Relaxed structures: Pd3Cu2

Films of Pd3Cu2 were cut with (001), (110) or (101) faces. Each has the bulk's composition, and bare surfaces. Indices refer to the conventional cell of the ordered crystal (P4/mmm). On the cubic axes of the simpler crystal in which Cu and Pd aren't told apart, (001) is of the type {100}, (110) is of the type {100} and (101) is of the type {551}. The in-plane lattice was held at the bulk's, and all atoms relaxed.

Pd3Cu2 (P4/mmm), relaxed in PBEsol:
{"group": "P4/mmm", "cell": {"a": 2.727, "c": 17.925}, "sites": [["Cu", "2h", 0.5, 0.5, 0.0974], ["Cu", "2h", 0.5, 0.5, 0.2923], ["Pd", "1a", 0, 0, 0], ["Pd", "1d", 0.5, 0.5, 0.5], ["Pd", "2g", 0, 0, 0.1949], ["Pd", "2g", 0, 0, 0.3897]]}

The (001) surface of Pd3Cu2 (P4/mmm), 9.0 Å film, relaxed in r2SCAN:
5
Lattice="2.7462 0 0 0 2.7462 0 0 0 19.994" pbc="T T F"
Pd 0 0 6.511
Cu 1.373 1.373 8.235
Pd 0 0 9.996
Cu 1.373 1.373 11.757
Pd 0 0 13.48

The (001) surface of Pd3Cu2 (P4/mmm), 9.0 Å film, relaxed in PBEsol:
5
Lattice="2.7274 0 0 0 2.7274 0 0 0 19.994" pbc="T T F"
Pd 0 0 6.521
Cu 1.364 1.364 8.24
Pd 0 0 9.996
Cu 1.364 1.364 11.752
Pd 0 0 13.47

The (110) surface of Pd3Cu2 (P4/mmm), 7.7 Å film, relaxed in r2SCAN:
40
Lattice="18.0411 0 0 0 3.8837 0 0 0 18.7826" pbc="T T F"
Pd 0 1.942 6.438
Pd 3.509 1.942 6.446
Pd 14.533 1.942 6.446
Pd 7.009 1.942 6.508
Pd 11.033 1.942 6.508
Cu 1.75 0 6.554
Cu 5.26 0 6.579
Pd 9.021 0 6.55
Cu 12.781 0 6.579
Cu 16.291 0 6.554
Pd 0 0 8.424
Pd 3.483 0 8.425
Pd 6.997 0 8.44
Pd 11.045 0 8.44
Pd 14.558 0 8.425
Cu 1.744 1.942 8.38
Cu 5.232 1.942 8.404
Pd 9.021 1.942 8.443
Cu 12.809 1.942 8.404
Cu 16.297 1.942 8.38
Pd 9.021 0 10.34
Pd 6.997 1.942 10.342
Pd 11.045 1.942 10.342
Cu 1.744 0 10.403
Cu 5.232 0 10.378
Cu 12.809 0 10.378
Cu 16.297 0 10.403
Pd 0 1.942 10.359
Pd 3.483 1.942 10.358
Pd 14.558 1.942 10.358
Cu 1.75 1.942 12.229
Cu 5.26 1.942 12.204
Pd 9.021 1.942 12.232
Cu 12.781 1.942 12.204
Cu 16.291 1.942 12.229
Pd 0 0 12.345
Pd 3.509 0 12.337
Pd 7.009 0 12.275
Pd 11.033 0 12.275
Pd 14.533 0 12.337

The (110) surface of Pd3Cu2 (P4/mmm), 7.7 Å film, relaxed in PBEsol:
40
Lattice="17.9251 0 0 0 3.8572 0 0 0 18.7826" pbc="T T F"
Pd 0 1.929 6.476
Pd 3.495 1.929 6.486
Pd 6.986 1.929 6.529
Pd 10.939 1.929 6.529
Pd 14.43 1.929 6.486
Cu 1.743 0 6.566
Cu 5.243 0 6.594
Pd 8.963 0 6.553
Cu 12.682 0 6.594
Cu 16.182 0 6.566
Pd 0 0 8.43
Pd 3.474 0 8.432
Pd 6.982 0 8.44
Pd 10.943 0 8.44
Pd 14.451 0 8.432
Cu 1.739 1.929 8.396
Cu 5.222 1.929 8.419
Pd 8.963 1.929 8.441
Cu 12.703 1.929 8.419
Cu 16.186 1.929 8.396
Pd 8.963 0 10.341
Pd 6.982 1.929 10.342
Pd 10.943 1.929 10.342
Cu 1.739 0 10.387
Cu 5.222 0 10.364
Cu 12.703 0 10.364
Cu 16.186 0 10.387
Pd 0 1.929 10.352
Pd 3.474 1.929 10.351
Pd 14.451 1.929 10.351
Cu 1.743 1.929 12.216
Cu 5.243 1.929 12.189
Pd 8.963 1.929 12.229
Cu 12.682 1.929 12.189
Cu 16.182 1.929 12.216
Pd 0 0 12.307
Pd 3.495 0 12.296
Pd 6.986 0 12.254
Pd 10.939 0 12.254
Pd 14.43 0 12.296

The (101) surface of Pd3Cu2 (P4/mmm), 10.8 Å film, relaxed in r2SCAN:
40
Lattice="18.249 0 0 0 2.7462 0 0 0 23.2542" pbc="T T F"
Cu 1.391 1.373 6.491
Pd 11.162 0 6.842
Pd 14.023 0 7.015
Cu 5.023 1.373 7.131
Pd 17.662 0 7.335
Pd 8.9 1.373 7.639
Pd 3.004 0 7.885
Cu 15.726 1.373 8.361
Pd 6.673 0 8.498
Cu 12.544 1.373 8.561
Cu 0.934 1.373 8.982
Pd 10.565 0 9.453
Cu 4.571 1.373 9.566
Pd 14.211 0 9.976
Pd 17.166 0 10.092
Pd 8.331 1.373 10.311
Pd 2.537 0 10.575
Cu 12.148 1.373 11.059
Pd 6.07 0 11.191
Cu 0.55 1.373 11.565
Cu 15.64 1.373 11.689
Pd 10.119 0 12.063
Cu 4.042 1.373 12.195
Pd 13.652 0 12.679
Pd 7.859 1.373 12.943
Pd 17.272 0 13.162
Pd 1.979 0 13.278
Cu 11.618 1.373 13.688
Pd 5.624 0 13.801
Cu 15.256 1.373 14.272
Cu 3.646 1.373 14.693
Pd 9.516 0 14.756
Cu 0.464 1.373 14.894
Pd 13.185 0 15.369
Pd 7.29 1.373 15.615
Pd 16.776 0 15.92
Cu 11.167 1.373 16.123
Pd 2.166 0 16.239
Pd 5.028 0 16.412
Cu 14.798 1.373 16.764

The (101) surface of Pd3Cu2 (P4/mmm), 10.8 Å film, relaxed in PBEsol:
40
Lattice="18.1314 0 0 0 2.7274 0 0 0 23.2542" pbc="T T F"
Cu 1.386 1.364 6.523
Pd 11.088 0 6.87
Pd 13.898 0 7.039
Cu 5.002 1.364 7.154
Pd 17.546 0 7.37
Pd 8.855 1.364 7.653
Pd 2.992 0 7.92
Cu 15.605 1.364 8.366
Pd 6.652 0 8.519
Cu 12.453 1.364 8.595
Cu 0.932 1.364 9.003
Pd 10.477 0 9.461
Cu 4.56 1.364 9.581
Pd 14.118 0 9.998
Pd 17.039 0 10.092
Pd 8.277 1.364 10.314
Pd 2.532 0 10.582
Cu 12.051 1.364 11.068
Pd 6.059 0 11.199
Cu 0.542 1.364 11.553
Cu 15.544 1.364 11.702
Pd 10.026 0 12.056
Cu 4.034 1.364 12.186
Pd 13.553 0 12.672
Pd 7.808 1.364 12.94
Pd 17.178 0 13.162
Pd 1.968 0 13.256
Cu 11.526 1.364 13.673
Pd 5.609 0 13.793
Cu 15.153 1.364 14.252
Pd 9.433 0 14.735
Cu 3.632 1.364 14.659
Cu 0.481 1.364 14.888
Pd 13.093 0 15.334
Pd 7.231 1.364 15.601
Pd 16.671 0 15.884
Cu 11.083 1.364 16.1
Pd 2.187 0 16.215
Pd 4.997 0 16.384
Cu 14.699 1.364 16.731
